Relaxed structures: In4As2NP

Hydrostatic pressure was applied to In4As2NP. The atoms and the lattice relaxed at each pressure.

In4As2NP (Cm), at 0.5 GPa, relaxed in r2SCAN:
{"group": "Cm", "cell": {"a": 15.033, "b": 4.08, "c": 7.048, "beta": 117.55}, "sites": [["As", "2a", 0.1771, 0.5, 0.0116], ["As", "2a", 0.4437, 0, 0.1166], ["In", "2a", 0.003, 0, 0.3748], ["In", "2a", 0.2515, 0, 0.9183], ["In", "2a", 0.2697, 0.5, 0.4337], ["In", "2a", 0.4811, 0, 0.7795], ["N", "2a", 0.4365, 0.5, 0.5986], ["P", "2a", 0.1976, 0, 0.5269]]}

In4As2NP (Cm), at 0.5 GPa, relaxed in PBEsol:
{"group": "Cm", "cell": {"a": 14.957, "b": 4.057, "c": 7.025, "beta": 117.41}, "sites": [["As", "2a", 0.1763, 0.5, 0.0121], ["As", "2a", 0.4448, 0, 0.1165], ["In", "2a", 0.0033, 0, 0.3756], ["In", "2a", 0.2524, 0, 0.9201], ["In", "2a", 0.2695, 0.5, 0.4334], ["In", "2a", 0.48, 0, 0.7762], ["N", "2a", 0.4362, 0.5, 0.5981], ["P", "2a", 0.1975, 0, 0.5282]]}

In4As2NP (Cm), at 1 GPa, relaxed in r2SCAN:
{"group": "Cm", "cell": {"a": 15.001, "b": 4.071, "c": 7.031, "beta": 117.54}, "sites": [["As", "2a", 0.1767, 0.5, 0.0114], ["As", "2a", 0.4438, 0, 0.1167], ["In", "2a", 0.0032, 0, 0.3751], ["In", "2a", 0.2516, 0, 0.9187], ["In", "2a", 0.2696, 0.5, 0.4334], ["In", "2a", 0.4807, 0, 0.779], ["N", "2a", 0.4365, 0.5, 0.5987], ["P", "2a", 0.1978, 0, 0.527]]}

In4As2NP (Cm), at 1 GPa, relaxed in PBEsol:
{"group": "Cm", "cell": {"a": 14.922, "b": 4.047, "c": 7.007, "beta": 117.39}, "sites": [["As", "2a", 0.0549, 0.5, 0.8834], ["As", "2a", 0.3241, 0, 0.9883], ["In", "2a", 0.0204, 0.5, 0.2244], ["In", "2a", 0.2306, 0, 0.5671], ["In", "2a", 0.2474, 0.5, 0.0793], ["In", "2a", 0.4963, 0.5, 0.624], ["N", "2a", 0.0639, 0, 0.402], ["P", "2a", 0.3023, 0.5, 0.4715]]}

In4As2NP (Cm), at 2 GPa, relaxed in r2SCAN:
{"group": "Cm", "cell": {"a": 14.938, "b": 4.053, "c": 6.997, "beta": 117.52}, "sites": [["As", "2a", 0.1761, 0.5, 0.0107], ["As", "2a", 0.4442, 0, 0.117], ["In", "2a", 0.0038, 0, 0.3758], ["In", "2a", 0.2518, 0, 0.9197], ["In", "2a", 0.2695, 0.5, 0.4326], ["In", "2a", 0.4801, 0, 0.7781], ["N", "2a", 0.4365, 0.5, 0.5987], ["P", "2a", 0.198, 0, 0.5274]]}

In4As2NP (Cm), at 2 GPa, relaxed in PBEsol:
{"group": "Cm", "cell": {"a": 14.855, "b": 4.028, "c": 6.972, "beta": 117.35}, "sites": [["As", "2a", 0.1751, 0.5, 0.0108], ["As", "2a", 0.4456, 0, 0.1171], ["In", "2a", 0.0044, 0, 0.3768], ["In", "2a", 0.253, 0, 0.9221], ["In", "2a", 0.2691, 0.5, 0.4318], ["In", "2a", 0.4788, 0, 0.7743], ["N", "2a", 0.436, 0.5, 0.5979], ["P", "2a", 0.1981, 0, 0.5293]]}
